Y3CuAg2Mg3 (P-62m)

This crystal was built from YAgAl (P-62m) by replacing 33.3% of the Ag by Cu in an ordered pattern, then replacing Al by Mg.

VASP relaxed the cell in r2SCAN, with PBE PAW potentials (Mg, Cu, Y_sv, Ag), a 500 eV cutoff, Gaussian smearing of 0.1 eV. A copy was also relaxed with PBEsol (VASP) and the machine-learned potential PET-MAD-S 1.6.

Computing times, on virtual CPUs of a shared Intel Xeon server
Method | k-points | One run
r2SCAN (VASP) | 5×5×8 | not given
r2SCAN (GPAW) | 5×5×8 | 11 min on 8 CPUs
PBEsol (VASP) | 5×5×8 | not given
PET-MAD-S 1.6 | n/a | under 1 s on 1 CPU
One run is the wall time to compute the 9-atom cell from scratch, at fixed geometry with those k-points, plus any analysis of its bands, orbitals and charges, which differs between methods.

The density of states is a broadened average over interpolated bands, and can be 20% or more from the value at the Fermi level itself.

Method | Formation energy (eV/atom) | Volume per atom (Å³) | Bulk modulus (GPa) | Density of states at E_F (states/eV per atom)
r2SCAN | −0.279 | 22.73 | n/a | 0.79
PBEsol | −0.265 | 22.05 | n/a | 0.86
PET-MAD-S 1.6 | −0.275 | 22.94 | 55 | n/a

It has no band gap in r2SCAN.

At 0 K, PET-MAD-S 1.6 finds no imaginary vibration in a supercell of 18 atoms.

The crystal is hexagonal (P-62m). Its primitive cell in POSCAR format:
Y3CuAg2Mg3
1.0
7.6478 0 0
-3.8239 6.6232 0
0 0 4.0385
Mg Y Cu Ag
3 3 1 2
Direct
0 0.2379 0.5
0.2379 0 0.5
0.7621 0.7621 0.5
0 0.5917 0
0.5917 0 0
0.4083 0.4083 0
0 0 0
0.6667 0.3333 0.5
0.3333 0.6667 0.5